Relaxed structures: Fe2Al

In Fe2Al, every Al atom was replaced by Ga or In. Each began in the structure of Fe2Al, and the atoms and the lattice relaxed within its symmetry.

Fe2Al (Cmmm), spin-polarized, unstable to distortion according to a learned potential, relaxed in PBEsol (VASP):
{"group": "Cmmm", "cell": {"a": 4.021, "b": 6.989, "c": 2.518}, "sites": [["Al", "2a", 0, 0, 0], ["Fe", "4j", 0, 0.3328, 0.5]]}

Fe2Ga (Cmmm), spin-polarized, unstable to distortion according to a learned potential, relaxed in PBEsol (VASP):
{"group": "Cmmm", "cell": {"a": 4.042, "b": 7.009, "c": 2.505}, "sites": [["Fe", "4j", 0, 0.3328, 0.5], ["Ga", "2a", 0, 0, 0]]}

Fe2In (Cmmm), spin-polarized, not the ground state, unstable to distortion according to a learned potential, relaxed in PBEsol (VASP):
{"group": "Cmmm", "cell": {"a": 4.205, "b": 7.342, "c": 2.726}, "sites": [["Fe", "4j", 0, 0.3312, 0.5], ["In", "2a", 0, 0, 0]]}

Fe2In (Cmmm), held on the lattice of Fe2Al, spin-polarized, relaxed in PBEsol (VASP):
{"group": "Cmmm", "cell": {"a": 4.021, "b": 6.989, "c": 2.518}, "sites": [["Fe", "4j", 0, 0.3329, 0.5], ["In", "2a", 0, 0, 0]]}
